Relaxed structures: CdZnTe2

The amount of Cl in CdZnTe2 was varied, by putting it in place of one Te atom (site 4 of 6) in cells of 24 and 12 atoms. In each cell the atoms and the lattice relaxed.

Cl substituting for Te (site 4 of 6) in CdZnTe2 (Pmm2), 8.33% Cl, relaxed in PBE (VASP):
24
Lattice="4.6047 -4.6017 0.0011 4.561 4.5581 -0.039 -4.6632 -0.0633 19.227" pbc="T T T"
Te 4.543 2.238 1.543
Te 4.547 -2.369 1.59
Cd 2.258 -2.328 3.312
Cd 2.261 2.241 3.269
Te 6.86 -0.064 4.975
Te 2.285 -0.03 5.004
Zn 4.585 -0.044 6.449
Zn -0.009 -0.003 6.454
Te 4.585 -2.327 7.93
Te 4.583 2.267 7.89
Cd 2.294 -2.3 9.646
Cd 2.301 2.247 9.58
Te -2.326 -0.015 11.368
Te 2.392 0.006 11.391
Zn 0.026 0.453 12.446
Zn 4.65 -0.019 12.891
Cl 0.243 -2.644 14.364
Te -0.149 2.3 14.351
Zn 2.173 -2.505 15.804
Zn 1.668 2.117 16.27
Te 2.144 -0.241 17.314
Te -2.392 -0.092 17.374
Cd -0.096 -0.153 19.132
Cd 4.454 -0.138 19.059

Cl substituting for Te (site 4 of 6) in CdZnTe2 (Pmm2), 16.7% Cl, relaxed in PBE (VASP):
12
Lattice="-4.5785 0 0 0 -4.624 0 0 0 18.4689" pbc="T T T"
Te 0 -2.312 1.406
Cd -2.289 -2.312 3.127
Te -2.289 0 4.821
Zn 0 0 6.279
Te 0 -2.312 7.735
Cd -2.289 -2.312 9.436
Te -2.289 0 11.187
Zn 0 0 12.551
Cl 0 -2.312 13.763
Zn -2.289 -2.312 15.12
Te -2.289 0 16.42
Cd 0 0 18.201
